Relaxed structures: Pb2SbNbO6

In Pb2SbNbO6, every Nb atom was replaced by V or Ta. Each began in the structure of Pb2SbNbO6, and the atoms and the lattice relaxed within its symmetry.

Pb2SbVO6 (Amm2), spin-polarized, unstable to distortion according to a learned potential, relaxed in PBEsol (VASP) (doubtful: the run may have ended in a false, metastable or unconverged electronic or spin state):
{"group": "Amm2", "cell": {"a": 8.066, "b": 5.622, "c": 5.668}, "sites": [["O", "4c", 0.2542, 0, 0.5444], ["O", "4d", 0, 0.2412, 0.7831], ["O", "4e", 0.5, 0.2464, 0.7811], ["Pb", "4c", 0.274, 0, 0.9821], ["Sb", "2a", 0, 0, 0.52], ["V", "2b", 0.5, 0, 0.5129]]}

Pb2SbVO6 (Amm2), held on the lattice of Pb2SbNbO6, relaxed in PBEsol (VASP):
{"group": "Amm2", "cell": {"a": 8.07, "b": 6.19, "c": 6.203}, "sites": [["O", "4c", 0.2881, 0, 0.5725], ["O", "4d", 0, 0.2157, 0.8], ["O", "4e", 0.5, 0.2225, 0.3099], ["Pb", "4c", 0.2414, 0, 0.9379], ["Sb", "2a", 0, 0, 0.506], ["V", "2b", 0.5, 0, 0.4676]]}
